Relaxed structures: MgCd3S4

One point defect at a time was put into MgCd3S4: S vacancy (next to 4 Cd); Mg interstitial. The perfect cell has 32 atoms. Its lattice was held, and the atoms relaxed.

A neutral S vacancy (next to 4 Cd) in MgCd3S4 (Amm2), 32-atom cell, relaxed in PBE (GPAW):
{"group": "Cmm2", "cell": {"a": 8.297, "b": 16.574, "c": 11.703}, "sites": [["Cd", "4c", 0.25, 0.25, 0.5075], ["Cd", "4d", 0.2279, 0.5, 0.9828], ["Cd", "4e", 0, 0.1217, 0.2434], ["Cd", "4e", 0, 0.1296, 0.7493], ["Cd", "4e", 0, 0.3748, 0.2502], ["Cd", "4e", 0, 0.3991, 0.7733], ["Mg", "4c", 0.25, 0.25, 0.9955], ["Mg", "4d", 0.2497, 0, 0.5014], ["S", "2a", 0, 0, 0.3807], ["S", "2a", 0, 0, 0.8728], ["S", "2b", 0, 0.5, 0.3811], ["S", "4e", 0, 0.2471, 0.3753], ["S", "4e", 0, 0.2575, 0.8785], ["S", "8f", 0.2421, 0.3801, 0.6292], ["S", "8f", 0.246, 0.3746, 0.1148]]}

A neutral Mg interstitial in MgCd3S4 (Amm2), 32-atom cell, relaxed in PBE (GPAW):
33
Lattice="-8.2969 0 0 4.1484 -8.2871 0 0 0 11.7034" pbc="T T T"
Cd -3.037 -8.2 0.89
S 0.253 -6.141 1.246
S -4.321 -5.805 1.429
S 0.001 -2.195 1.455
S -4.108 -2.035 1.459
Cd -1.943 -6.674 2.875
Cd -2.036 -2.18 2.932
Cd -6.205 -2.115 2.962
Cd 2.086 -6.245 3.113
S -2.046 -4.397 4.209
S -6.212 -4.162 4.488
S -2.027 -0.101 4.482
S -6.143 -0.25 4.731
Cd -4.03 -4.243 5.775
Cd -0.085 -4.223 5.786
Mg -4.053 -0.141 5.921
Mg 0.028 -0.111 5.88
S -4.108 -6.335 7.225
S -0.068 -6.333 7.218
S -4.009 -2.179 7.292
S -0.028 -2.149 7.259
Cd 2.049 -6.314 8.515
Cd -6.174 -2.126 8.585
Cd -2.088 -6.279 8.786
Cd -1.991 -2.152 8.832
S -6.338 -0.124 10.118
S 2.082 -8.27 10.206
S -6.175 -4.234 10.219
S -2.041 -4.205 10.309
Mg 2.279 -6.354 11.613
Mg 0.021 -4.057 11.642
Cd -4.269 -0.073 11.57
Mg -4.082 -3.907 11.651
